Relaxed structures: In2Ge2O7

Biaxial strain was applied to In2Ge2O7 in the (110) plane. Positive strain is tensile. Indices refer to the conventional cell of the ordered crystal (Fd-3m). The atoms and the rest of the lattice relaxed, so that the only stress is the imposed one.

In2Ge2O7 (Fd-3m), -1% biaxial strain in the (110) plane, relaxed in r2SCAN:
{"group": "Imma", "cell": {"a": 6.817, "b": 6.954, "c": 9.641}, "sites": [["Ge", "4a", 0, 0, 0], ["Ge", "4c", 0.25, 0.25, 0.25], ["In", "4b", 0, 0, 0.5], ["In", "4d", 0.25, 0.25, 0.75], ["O", "4e", 0, 0.25, 0.3283], ["O", "4e", 0, 0.25, 0.6234], ["O", "4e", 0, 0.25, 0.9197], ["O", "16j", 0.2042, 0.0473, 0.1247]]}

In2Ge2O7 (Fd-3m), -1% biaxial strain in the (110) plane, relaxed in PBE:
{"group": "Imma", "cell": {"a": 6.912, "b": 7.051, "c": 9.775}, "sites": [["Ge", "4a", 0, 0, 0], ["Ge", "4c", 0.25, 0.25, 0.25], ["In", "4b", 0, 0, 0.5], ["In", "4d", 0.25, 0.25, 0.75], ["O", "4e", 0, 0.25, 0.3289], ["O", "4e", 0, 0.25, 0.6235], ["O", "4e", 0, 0.25, 0.9189], ["O", "16j", 0.205, 0.0467, 0.1247]]}

In2Ge2O7 (Fd-3m), -0.5% biaxial strain in the (110) plane, relaxed in r2SCAN:
{"group": "Imma", "cell": {"a": 6.851, "b": 6.919, "c": 9.689}, "sites": [["Ge", "4a", 0, 0, 0], ["Ge", "4d", 0.25, 0.25, 0.75], ["In", "4b", 0, 0, 0.5], ["In", "4c", 0.25, 0.25, 0.25], ["O", "4e", 0, 0.25, 0.0795], ["O", "4e", 0, 0.25, 0.3758], ["O", "4e", 0, 0.25, 0.6715], ["O", "16j", 0.2039, 0.0468, 0.8751]]}

In2Ge2O7 (Fd-3m), -0.5% biaxial strain in the (110) plane, relaxed in PBE:
{"group": "Imma", "cell": {"a": 6.947, "b": 7.016, "c": 9.825}, "sites": [["Ge", "4a", 0, 0, 0], ["Ge", "4c", 0.25, 0.25, 0.25], ["In", "4b", 0, 0, 0.5], ["In", "4d", 0.25, 0.25, 0.75], ["O", "4e", 0, 0.25, 0.3291], ["O", "4e", 0, 0.25, 0.6243], ["O", "4e", 0, 0.25, 0.9197], ["O", "16j", 0.2046, 0.0462, 0.1248]]}

In2Ge2O7 (Fd-3m), +0.5% biaxial strain in the (110) plane, relaxed in r2SCAN:
{"group": "Imma", "cell": {"a": 6.854, "b": 6.92, "c": 9.787}, "sites": [["Ge", "4a", 0, 0, 0], ["Ge", "4d", 0.25, 0.25, 0.75], ["In", "4b", 0, 0, 0.5], ["In", "4c", 0.25, 0.25, 0.25], ["O", "4e", 0, 0.25, 0.0788], ["O", "4e", 0, 0.25, 0.3757], ["O", "4e", 0, 0.25, 0.6723], ["O", "16j", 0.2041, 0.0467, 0.8752]]}

In2Ge2O7 (Fd-3m), +0.5% biaxial strain in the (110) plane, relaxed in PBE:
{"group": "Imma", "cell": {"a": 6.948, "b": 7.017, "c": 9.923}, "sites": [["Ge", "4a", 0, 0, 0], ["Ge", "4c", 0.25, 0.25, 0.25], ["In", "4b", 0, 0, 0.5], ["In", "4d", 0.25, 0.25, 0.75], ["O", "4e", 0, 0.25, 0.3283], ["O", "4e", 0, 0.25, 0.6243], ["O", "4e", 0, 0.25, 0.9204], ["O", "16j", 0.2049, 0.046, 0.1248]]}

In2Ge2O7 (Fd-3m), +1% biaxial strain in the (110) plane, relaxed in r2SCAN:
{"group": "Imma", "cell": {"a": 6.823, "b": 6.955, "c": 9.836}, "sites": [["Ge", "4a", 0, 0, 0], ["Ge", "4d", 0.25, 0.25, 0.75], ["In", "4b", 0, 0, 0.5], ["In", "4c", 0.25, 0.25, 0.25], ["O", "4e", 0, 0.25, 0.0791], ["O", "4e", 0, 0.25, 0.3764], ["O", "4e", 0, 0.25, 0.6733], ["O", "16j", 0.2046, 0.047, 0.8754]]}

In2Ge2O7 (Fd-3m), +1% biaxial strain in the (110) plane, relaxed in PBE:
{"group": "Imma", "cell": {"a": 6.916, "b": 7.052, "c": 9.973}, "sites": [["Ge", "4a", 0, 0, 0], ["Ge", "4c", 0.25, 0.25, 0.25], ["In", "4b", 0, 0, 0.5], ["In", "4d", 0.25, 0.25, 0.75], ["O", "4e", 0, 0.25, 0.3273], ["O", "4e", 0, 0.25, 0.6236], ["O", "4e", 0, 0.25, 0.9201], ["O", "16j", 0.2054, 0.0464, 0.1246]]}

In2Ge2O7 (Fd-3m), +1% biaxial strain in the (110) plane, other dimensions held, relaxed in r2SCAN:
{"group": "Imma", "cell": {"a": 6.886, "b": 6.955, "c": 9.836}, "sites": [["Ge", "4a", 0, 0, 0], ["Ge", "4c", 0.25, 0.25, 0.25], ["In", "4b", 0, 0, 0.5], ["In", "4d", 0.25, 0.25, 0.75], ["O", "4e", 0, 0.25, 0.3274], ["O", "4e", 0, 0.25, 0.6243], ["O", "4e", 0, 0.25, 0.9212], ["O", "16j", 0.204, 0.0469, 0.1248]]}

In2Ge2O7 (Fd-3m), +1% biaxial strain in the (110) plane, other dimensions held, relaxed in PBE:
{"group": "Imma", "cell": {"a": 6.982, "b": 7.052, "c": 9.973}, "sites": [["Ge", "4a", 0, 0, 0], ["Ge", "4d", 0.25, 0.25, 0.75], ["In", "4b", 0, 0, 0.5], ["In", "4c", 0.25, 0.25, 0.25], ["O", "4e", 0, 0.25, 0.0795], ["O", "4e", 0, 0.25, 0.3757], ["O", "4e", 0, 0.25, 0.672], ["O", "16j", 0.2048, 0.0462, 0.8752]]}
